Relaxed structures: Hf2Zn3Ga

In Hf2Zn3Ga, one Zn atom in 18 (site 2 of 2) was replaced by Mg, Al or In. All runs used one cell of 36 atoms, in which the atoms and the lattice relaxed.

Hf2Zn3Ga (Fmmm), relaxed in r2SCAN:
{"group": "Fmmm", "cell": {"a": 6.323, "b": 8.512, "c": 14.74}, "sites": [["Ga", "8i", 0, 0, 0.3336], ["Hf", "8f", 0.25, 0.25, 0.25], ["Hf", "8g", 0.2486, 0, 0], ["Zn", "8i", 0, 0, 0.1657], ["Zn", "16m", 0, 0.2487, 0.0828]]}

Hf2Zn3Ga (Fmmm), relaxed in PBEsol:
{"group": "Fmmm", "cell": {"a": 6.263, "b": 8.479, "c": 14.685}, "sites": [["Ga", "8i", 0, 0, 0.3336], ["Hf", "8f", 0.25, 0.25, 0.25], ["Hf", "8g", 0.2483, 0, 0], ["Zn", "8i", 0, 0, 0.1657], ["Zn", "16m", 0, 0.2487, 0.0828]]}

Mg substituting for Zn (site 2 of 2) in Hf2Zn3Ga (Fmmm), 1 in 18, relaxed in r2SCAN:
36
Lattice="0 4.2787 -7.4088 0 4.2816 7.4104 9.4724 4.2802 0.0008" pbc="T T T"
Zn 0.037 4.269 -4.956
Ga 3.157 4.314 -4.925
Hf 1.577 6.424 -3.7
Hf 4.738 6.424 -3.7
Hf 7.89 6.417 -3.725
Zn 3.157 4.286 -2.457
Ga 3.157 8.554 -2.468
Zn 6.348 8.552 -2.457
Ga 9.452 8.566 -2.468
Zn 3.157 6.409 -1.264
Zn 3.157 2.149 -1.226
Zn 0.007 6.431 -1.216
Zn 6.308 6.431 -1.216
Zn 9.413 6.408 -1.228
Zn 6.375 10.688 -1.227
Hf 1.572 4.218 -0.038
Hf 4.743 4.218 -0.038
Hf 7.902 4.28 0.024
Hf 1.557 8.62 -0.035
Hf 4.758 8.62 -0.035
Hf 7.886 8.56 0.025
Zn 3.157 2.155 1.233
Zn 0.036 6.432 1.227
Mg 3.157 6.41 1.225
Zn 6.279 6.432 1.227
Zn 9.465 6.409 1.236
Zn 6.322 10.689 1.237
Zn 3.157 4.25 2.474
Ga 0.025 4.292 2.463
Ga 6.29 4.292 2.463
Zn 6.278 8.551 2.455
Hf 7.897 6.419 3.685
Hf 1.57 6.42 3.778
Hf 4.745 6.42 3.778
Ga 6.336 8.567 4.942
Zn 9.439 8.554 4.952

Mg substituting for Zn (site 2 of 2) in Hf2Zn3Ga (Fmmm), 1 in 18, relaxed in PBEsol:
36
Lattice="0 4.2627 -7.3821 0 4.2666 7.3844 9.382 4.2646 0.0011" pbc="T T T"
Zn 0.042 4.253 -4.938
Ga 3.127 4.299 -4.906
Hf 1.562 6.401 -3.686
Hf 4.693 6.401 -3.686
Hf 7.814 6.394 -3.71
Ga 3.127 8.523 -2.459
Ga 9.358 8.535 -2.459
Zn 3.127 4.269 -2.447
Zn 6.291 8.521 -2.448
Zn 3.127 6.385 -1.259
Zn 3.127 2.142 -1.221
Zn 0.014 6.408 -1.211
Zn 6.241 6.408 -1.211
Zn 9.326 6.384 -1.223
Zn 6.311 10.649 -1.222
Hf 1.558 4.202 -0.038
Hf 4.696 4.202 -0.038
Hf 7.828 4.264 0.023
Hf 7.809 8.529 0.024
Hf 1.541 8.589 -0.034
Hf 4.714 8.589 -0.034
Zn 3.127 2.147 1.228
Zn 0.021 6.409 1.223
Mg 3.127 6.386 1.221
Zn 6.233 6.409 1.223
Zn 9.367 6.386 1.232
Zn 6.269 10.65 1.233
Zn 6.212 8.52 2.447
Zn 3.127 4.234 2.466
Ga 0.03 4.277 2.454
Ga 6.225 4.277 2.454
Hf 7.822 6.396 3.673
Hf 1.555 6.397 3.766
Hf 4.7 6.397 3.766
Ga 6.278 8.537 4.925
Zn 9.346 8.523 4.935

Al substituting for Zn (site 2 of 2) in Hf2Zn3Ga (Fmmm), 1 in 18, relaxed in r2SCAN:
36
Lattice="0 4.26 -7.3777 0 4.2618 7.3787 9.4851 4.2609 0.0005" pbc="T T T"
Ga 3.162 4.287 -4.907
Ga 6.331 8.519 -4.921
Zn 9.472 8.523 -4.931
Hf 1.577 6.39 -3.685
Hf 4.747 6.39 -3.685
Hf 7.905 6.391 -3.691
Ga 6.327 4.259 -2.455
Ga 9.482 8.52 -2.454
Zn 3.162 4.256 -2.441
Zn 6.324 8.523 -2.445
Zn 3.162 2.139 -1.221
Zn 3.162 6.379 -1.245
Zn 6.333 6.403 -1.221
Zn 9.482 6.379 -1.22
Zn 6.326 10.64 -1.22
Zn 9.475 10.664 -1.22
Hf 1.581 4.258 -0.004
Hf 4.742 4.258 -0.004
Hf 7.911 4.261 0.003
Hf 1.57 8.52 0.003
Hf 4.754 8.52 0.003
Hf 7.897 8.522 0.004
Zn 0.008 2.118 1.221
Zn 3.162 2.145 1.216
Zn 0.008 6.403 1.222
Al 3.162 6.38 1.22
Zn 6.315 6.403 1.222
Zn 6.315 10.64 1.222
Zn 6.336 8.524 2.447
Zn 3.162 4.241 2.457
Ga 9.477 8.52 2.457
Hf 1.576 6.395 3.69
Hf 4.748 6.395 3.69
Hf 7.903 6.392 3.687
Ga 3.162 4.266 4.924
Zn 9.484 8.524 4.934

Al substituting for Zn (site 2 of 2) in Hf2Zn3Ga (Fmmm), 1 in 18, relaxed in PBEsol:
36
Lattice="0 4.2445 -7.3508 0 4.2471 7.3523 9.3936 4.2458 0.0008" pbc="T T T"
Ga 3.131 4.273 -4.888
Ga 6.27 8.489 -4.903
Zn 9.382 8.492 -4.913
Hf 1.562 6.368 -3.672
Hf 4.701 6.368 -3.672
Hf 7.829 6.368 -3.677
Zn 3.131 4.241 -2.431
Ga 6.266 4.245 -2.446
Zn 6.263 8.492 -2.435
Ga 9.39 8.49 -2.445
Zn 3.131 2.132 -1.216
Zn 3.131 6.356 -1.241
Zn 6.272 6.38 -1.216
Zn 9.387 6.356 -1.216
Zn 6.269 10.602 -1.215
Zn 9.384 10.626 -1.215
Hf 1.567 4.24 -0.005
Hf 4.695 4.24 -0.005
Hf 7.837 4.246 0.004
Hf 1.553 8.493 0.002
Hf 4.709 8.493 0.002
Hf 7.819 8.492 0.004
Zn 0.008 2.111 1.217
Zn 3.131 2.138 1.212
Zn 0.01 6.381 1.218
Al 3.131 6.356 1.216
Zn 6.252 6.381 1.218
Zn 6.254 10.602 1.218
Zn 3.131 4.226 2.448
Zn 6.274 8.493 2.438
Ga 9.386 8.491 2.448
Hf 1.561 6.373 3.68
Hf 4.702 6.373 3.68
Hf 7.827 6.369 3.674
Zn -0.001 4.247 4.915
Ga 3.131 4.251 4.906

In substituting for Zn (site 2 of 2) in Hf2Zn3Ga (Fmmm), 1 in 18, relaxed in r2SCAN:
36
Lattice="0 4.2798 -7.4143 0 4.2848 7.4172 9.4923 4.2823 0.0015" pbc="T T T"
Zn 0.024 4.277 -4.957
Ga 3.164 4.368 -4.897
Hf 1.564 6.428 -3.7
Hf 4.765 6.428 -3.7
Hf 7.912 6.421 -3.732
Zn 3.164 4.27 -2.45
Zn 6.381 8.558 -2.456
Ga 9.456 8.57 -2.467
Zn 3.164 6.41 -1.319
Zn 3.164 2.152 -1.227
Zn 6.337 6.435 -1.222
Zn 9.427 6.411 -1.226
Zn 6.393 10.693 -1.225
Zn 9.484 10.717 -1.22
Hf 1.563 4.216 -0.043
Hf 4.765 4.216 -0.043
Hf 7.916 4.282 0.031
Hf 1.552 8.628 -0.04
Hf 4.776 8.628 -0.04
Hf 7.904 8.564 0.032
Zn 3.164 2.156 1.213
Zn 0.005 6.436 1.227
In 3.164 6.409 1.228
Zn 6.324 6.436 1.227
Zn 9.48 6.411 1.234
Zn 6.34 10.694 1.236
Zn 3.164 4.201 2.504
Ga 0.014 4.286 2.47
Ga 6.314 4.286 2.47
Zn 6.304 8.561 2.46
Hf 7.908 6.424 3.683
Hf 1.557 6.424 3.789
Hf 4.771 6.424 3.789
Ga 6.364 8.572 4.949
Ga 3.164 4.297 4.955
Zn 9.44 8.561 4.96

In substituting for Zn (site 2 of 2) in Hf2Zn3Ga (Fmmm), 1 in 18, relaxed in PBEsol:
36
Lattice="0 4.2633 -7.3857 0 4.2689 7.3889 9.4004 4.2661 0.0016" pbc="T T T"
Zn 0.025 4.26 -4.938
Ga 3.133 4.351 -4.878
Hf 1.549 6.403 -3.686
Hf 4.718 6.403 -3.686
Hf 7.836 6.397 -3.717
Ga 9.366 8.537 -2.458
Zn 3.133 4.253 -2.44
Zn 6.316 8.526 -2.446
Zn 3.133 6.385 -1.313
Zn 3.133 2.143 -1.222
Zn 6.273 6.411 -1.217
Zn 9.336 6.386 -1.222
Zn 6.331 10.652 -1.22
Zn 9.395 10.677 -1.215
Hf 1.55 4.201 -0.042
Hf 4.717 4.201 -0.042
Hf 7.841 4.266 0.029
Hf 7.826 8.532 0.031
Hf 1.536 8.593 -0.038
Hf 4.731 8.593 -0.038
Zn 3.133 2.147 1.208
Zn 0.004 6.412 1.223
In 3.133 6.384 1.224
Zn 6.263 6.412 1.223
Zn 9.388 6.387 1.23
Zn 6.279 10.653 1.232
Zn 3.133 4.186 2.494
Ga 0.015 4.27 2.46
Ga 6.252 4.27 2.46
Zn 6.242 8.529 2.451
Hf 7.832 6.4 3.671
Hf 1.542 6.4 3.773
Hf 4.725 6.4 3.773
Ga 3.133 4.281 4.936
Ga 6.302 8.54 4.93
Zn 9.351 8.529 4.942
